Relaxed structures: Cu2ZnSnS2Se2

In Cu2ZnSnS2Se2, a fraction x of the Se atoms was replaced by Te. Every composition used one cell of 8 atoms with 2 of these sites, and the atoms and the lattice relaxed.

Cu2ZnSnS2TeSe (Cm), relaxed in PBEsol (our DFT code):
{"group": "Cm", "cell": {"a": 7.986, "b": 7.879, "c": 6.9, "beta": 125.24}, "sites": [["Cu", "4b", 0.2449, 0.2366, 0.9895], ["S", "4b", 0.3981, 0.2559, 0.797], ["Se", "2a", 0.3949, 0, 0.2585], ["Sn", "2a", 0.2771, 0, 0.5351], ["Te", "2a", 0.3587, 0.5, 0.2482], ["Zn", "2a", 0.2686, 0.5, 0.5556]]}

Cu2ZnSnS2TeSe (Cm), relaxed in HSE06 (our DFT code):
{"group": "Cm", "cell": {"a": 8.112, "b": 7.928, "c": 7.004, "beta": 125.14}, "sites": [["Cu", "4b", 0.2458, 0.2365, 0.9903], ["S", "4b", 0.3948, 0.2506, 0.7887], ["Se", "2a", 0.396, 0, 0.2706], ["Sn", "2a", 0.2746, 0, 0.5338], ["Te", "2a", 0.3655, 0.5, 0.2544], ["Zn", "2a", 0.2679, 0.5, 0.5535]]}

Cu2ZnSnS2TeSe (Cm), relaxed in LDA (CP2K):
{"group": "Cm", "cell": {"a": 7.914, "b": 7.811, "c": 6.855, "beta": 125.11}, "sites": [["Cu", "4b", 0.2444, 0.2357, 0.989], ["S", "4b", 0.3975, 0.2556, 0.7961], ["Se", "2a", 0.3945, 0, 0.2597], ["Sn", "2a", 0.2776, 0, 0.5352], ["Te", "2a", 0.3611, 0.5, 0.2499], ["Zn", "2a", 0.2682, 0.5, 0.5552]]}

Cu2ZnSnS2Te2 (Fmm2), relaxed in HSE06 (our DFT code):
{"group": "Fmm2", "cell": {"a": 8.068, "b": 8.298, "c": 11.637}, "sites": [["Cu", "8b", 0.25, 0.25, 0.0096], ["S", "8d", 0.2495, 0, 0.6047], ["Sn", "4a", 0, 0, 0.7298], ["Te", "8c", 0, 0.2367, 0.3693], ["Zn", "4a", 0, 0, 0.2177]]}
